Relaxed structures: TiPtS4

In TiPtS4, every S atom was replaced by Se or Te. Each began in the structure of TiPtS4, and the atoms and the lattice relaxed within its symmetry.

TiPtS4 (P2/m), unstable to distortion according to a learned potential, relaxed in LDA (SIESTA):
{"group": "P2/m", "cell": {"a": 5.308, "b": 3.455, "c": 5.722, "beta": 91.9}, "sites": [["Pt", "1a", 0, 0, 0], ["S", "2m", 0.2693, 0, 0.6683], ["S", "2n", 0.2597, 0.5, 0.1651], ["Ti", "1f", 0, 0.5, 0.5]]}

TiPtSe4 (P2/m), unstable to distortion according to a learned potential, relaxed in LDA (SIESTA):
{"group": "P2/m", "cell": {"a": 5.646, "b": 3.625, "c": 6.003, "beta": 91.66}, "sites": [["Pt", "1a", 0, 0, 0], ["Se", "2m", 0.2717, 0, 0.6669], ["Se", "2n", 0.2623, 0.5, 0.165], ["Ti", "1f", 0, 0.5, 0.5]]}

TiPtTe4 (P2/m), spin-polarized, unstable to distortion according to a learned potential, relaxed in LDA (SIESTA):
{"group": "P2/m", "cell": {"a": 5.976, "b": 3.894, "c": 6.571, "beta": 91.12}, "sites": [["Pt", "1a", 0, 0, 0], ["Te", "2m", 0.2735, 0, 0.6688], ["Te", "2n", 0.2582, 0.5, 0.1638], ["Ti", "1f", 0, 0.5, 0.5]]}

TiPtSe4 (P2/m), held on the lattice of TiPtS4, relaxed in PBE+D3(BJ) (VASP):
{"group": "P2/m", "cell": {"a": 5.438, "b": 3.48, "c": 5.763, "beta": 91.84}, "sites": [["Pt", "1a", 0, 0, 0], ["Se", "2m", 0.2921, 0, 0.663], ["Se", "2n", 0.2812, 0.5, 0.1667], ["Ti", "1f", 0, 0.5, 0.5]]}

TiPtSe4 (P2/m), held on the lattice of TiPtS4, relaxed in LDA (SIESTA):
{"group": "P2/m", "cell": {"a": 5.296, "b": 3.458, "c": 5.723, "beta": 91.94}, "sites": [["Pt", "1a", 0, 0, 0], ["Se", "2m", 0.2946, 0, 0.6623], ["Se", "2n", 0.2859, 0.5, 0.1684], ["Ti", "1f", 0, 0.5, 0.5]]}
